Relaxed structures: YIn3

One point defect at a time was put into YIn3: Y vacancy (site 2 of 2); In-on-Y antisite (site 2 of 2). The perfect cell has 36 atoms. Its lattice was held, and the atoms relaxed.

YIn3 (C2/m), relaxed in r2SCAN:
{"group": "C2/m", "cell": {"a": 11.42, "b": 6.593, "c": 8.72, "beta": 115.88}, "sites": [["In", "2b", 0, 0.5, 0], ["In", "4e", 0.25, 0.25, 0], ["In", "4i", 0.2153, 0.5, 0.6671], ["In", "8j", 0.0248, 0.26, 0.3333], ["Y", "2a", 0, 0, 0], ["Y", "4i", 0.222, 0, 0.6669]]}

YIn3 (C2/m), relaxed in PBEsol:
{"group": "C2/m", "cell": {"a": 11.289, "b": 6.518, "c": 8.638, "beta": 115.83}, "sites": [["In", "2b", 0, 0.5, 0], ["In", "4e", 0.25, 0.25, 0], ["In", "4i", 0.2168, 0.5, 0.6671], ["In", "8j", 0.0253, 0.2583, 0.3335], ["Y", "2a", 0, 0, 0], ["Y", "4i", 0.2221, 0, 0.6674]]}

YIn3 (C2/m), relaxed in r2SCAN+rVV10:
{"group": "C2/m", "cell": {"a": 11.362, "b": 6.56, "c": 8.661, "beta": 115.93}, "sites": [["In", "2b", 0, 0.5, 0], ["In", "4e", 0.25, 0.25, 0], ["In", "4i", 0.2153, 0.5, 0.6675], ["In", "8j", 0.0245, 0.2602, 0.333], ["Y", "2a", 0, 0, 0], ["Y", "4i", 0.2216, 0, 0.6659]]}

A neutral Y vacancy (site 2 of 2) in YIn3 (C2/m), 36-atom cell, relaxed in r2SCAN:
35
Lattice="3.2966 1.9033 7.8451 -6.5932 -3.8066 7.8451 9.8898 -5.7099 0" pbc="T T T"
Y 6.555 -3.796 2.588
In 3.261 -3.711 2.636
In -1.63 -0.941 2.694
In 1.621 -0.931 2.708
Y 3.298 -5.71 5.221
In 6.699 -5.738 5.234
In 8.323 -2.957 5.231
In 4.851 -2.799 5.233
In -1.62 -2.749 5.234
In 1.601 -2.734 5.231
In 3.183 -0.018 5.221
In 9.903 -3.884 7.743
In -1.575 -0.909 7.725
In 1.588 -0.901 7.743
In 1.663 -6.688 7.842
In 4.954 -6.651 7.843
In -3.283 -3.804 7.843
In 3.272 -3.812 7.827
In 8.225 -0.97 7.827
In 4.929 -0.926 7.842
Y -6.572 -3.794 7.881
Y -0.001 -3.828 7.882
Y 6.574 -3.796 7.882
Y -3.248 -1.875 10.433
Y 3.287 -1.942 10.433
In -1.739 -4.78 10.479
In 1.713 -4.837 10.481
In 4.881 -4.826 10.479
In 8.346 -4.785 10.464
In 0.029 -1.799 10.464
In 3.301 -7.647 10.553
In 4.872 -6.751 13.066
In 3.298 -3.916 13.078
Y 0.001 -3.805 13.066
In -1.553 -0.897 13.08

A neutral Y vacancy (site 2 of 2) in YIn3 (C2/m), 36-atom cell, relaxed in PBEsol:
35
Lattice="3.2588 1.8815 7.7748 -6.5176 -3.7629 7.7748 9.7763 -5.6444 0" pbc="T T T"
Y 6.483 -3.754 2.564
In 3.226 -3.682 2.611
In -1.612 -0.93 2.664
In 1.601 -0.919 2.682
In 6.612 -5.665 5.184
Y 3.259 -5.643 5.18
In 8.218 -2.918 5.183
In 4.807 -2.773 5.186
In -1.6 -2.73 5.184
In 1.582 -2.713 5.183
In 3.158 -0.009 5.174
In 9.79 -3.832 7.679
In -1.564 -0.903 7.659
In 1.576 -0.894 7.679
In 1.644 -6.609 7.775
In 4.895 -6.575 7.775
Y -6.497 -3.751 7.813
In -3.247 -3.762 7.775
Y -0.001 -3.785 7.806
In 3.236 -3.765 7.759
Y 6.498 -3.753 7.806
In 8.134 -0.959 7.759
In 4.874 -0.916 7.775
Y -3.214 -1.855 10.337
Y 3.249 -1.916 10.339
In 1.683 -4.772 10.386
In 4.835 -4.76 10.384
In -1.705 -4.722 10.384
In 8.233 -4.725 10.368
In 0.025 -1.796 10.368
In 3.264 -7.561 10.457
In 4.83 -6.668 12.949
In 3.261 -3.858 12.961
Y 0.002 -3.763 12.955
In -1.549 -0.894 12.963

A neutral In-on-Y antisite (site 2 of 2) in YIn3 (C2/m), 36-atom cell, relaxed in r2SCAN:
36
Lattice="3.2966 1.9033 7.8451 -6.5932 -3.8066 7.8451 9.8898 -5.7099 0" pbc="T T T"
Y 6.553 -3.774 2.59
In 3.275 -3.712 2.625
In -1.667 -0.962 2.639
In 1.645 -0.95 2.666
Y 3.303 -5.711 5.215
In 6.603 -5.736 5.232
In 8.282 -2.86 5.232
In -1.666 -2.833 5.232
In 1.664 -2.817 5.232
In 4.85 -2.796 5.238
In 3.27 -0.023 5.215
In -0.039 -0.022 5.283
In 1.663 -6.671 7.84
In 4.945 -6.654 7.843
In -3.29 -3.811 7.843
In 3.29 -3.828 7.835
In 9.9 -3.813 7.8
In -1.645 -0.95 7.802
In 1.648 -0.939 7.8
In 4.944 -0.934 7.84
In 8.22 -0.947 7.835
Y -6.567 -3.792 7.867
Y 0.005 -3.829 7.875
Y 6.576 -3.791 7.875
Y 3.304 -1.954 10.435
Y -3.257 -1.881 10.433
In 3.296 -7.617 10.511
In -1.733 -4.777 10.465
In 1.719 -4.825 10.47
In 4.886 -4.822 10.465
In 8.344 -4.788 10.453
In 0.025 -1.8 10.453
In 4.912 -6.673 13.06
In 3.3 -3.918 13.083
Y 0.002 -3.801 13.061
In -1.554 -0.897 13.079

A neutral In-on-Y antisite (site 2 of 2) in YIn3 (C2/m), 36-atom cell, relaxed in PBEsol:
36
Lattice="3.2588 1.8815 7.7748 -6.5176 -3.7629 7.7748 9.7763 -5.6444 0" pbc="T T T"
In 3.241 -3.688 2.601
Y 6.482 -3.734 2.566
In -1.645 -0.95 2.613
In 1.63 -0.941 2.637
In 6.522 -5.663 5.182
Y 3.263 -5.645 5.176
In -1.643 -2.809 5.182
In 1.64 -2.797 5.184
In 4.806 -2.771 5.19
In 8.174 -2.826 5.184
In -0.028 -0.016 5.228
In 3.24 -0.013 5.17
In 9.785 -3.766 7.737
In -1.629 -0.94 7.735
In 1.631 -0.932 7.737
In 1.642 -6.593 7.772
In 4.886 -6.578 7.773
In -3.253 -3.768 7.773
Y 0.003 -3.785 7.799
In 3.253 -3.781 7.767
Y -6.493 -3.749 7.801
Y 6.5 -3.749 7.799
In 4.887 -0.926 7.772
In 8.129 -0.937 7.767
Y -3.224 -1.861 10.337
Y 3.266 -1.927 10.341
In 3.259 -7.525 10.411
In 1.686 -4.756 10.376
In 4.843 -4.754 10.371
In -1.696 -4.717 10.371
In 8.23 -4.729 10.36
In 0.019 -1.797 10.36
In 4.868 -6.595 12.945
In 3.262 -3.86 12.964
Y 0.002 -3.759 12.951
In -1.552 -0.896 12.962

A neutral In-on-Y antisite (site 2 of 2) in YIn3 (C2/m), 36-atom cell, relaxed in r2SCAN+rVV10:
36
Lattice="3.2798 1.8936 7.7893 -6.5596 -3.7872 7.7893 9.8394 -5.6808 0" pbc="T T T"
Y 6.518 -3.754 2.576
In 3.257 -3.69 2.605
In -1.656 -0.956 2.621
In 1.635 -0.944 2.647
Y 3.286 -5.683 5.171
In 6.571 -5.707 5.196
In -1.657 -2.817 5.196
In 1.655 -2.803 5.196
In 4.824 -2.781 5.202
In 8.239 -2.846 5.196
In -0.036 -0.021 5.245
In 3.252 -0.026 5.18
In 9.85 -3.794 7.747
In -1.635 -0.944 7.747
In 1.639 -0.934 7.747
In 1.655 -6.638 7.785
In 4.92 -6.62 7.787
Y -6.533 -3.772 7.806
In -3.273 -3.791 7.787
Y 0.005 -3.811 7.82
In 3.273 -3.809 7.778
Y 6.541 -3.771 7.82
In 4.918 -0.928 7.785
In 8.177 -0.942 7.778
In 3.279 -7.58 10.436
In -1.726 -4.753 10.388
In 1.712 -4.802 10.394
In 4.86 -4.799 10.388
In 8.304 -4.763 10.376
Y -3.239 -1.87 10.365
Y 3.287 -1.946 10.366
In 0.027 -1.789 10.376
In 4.883 -6.639 12.969
In 3.283 -3.9 12.991
Y 0.001 -3.781 12.96
In -1.543 -0.891 12.987
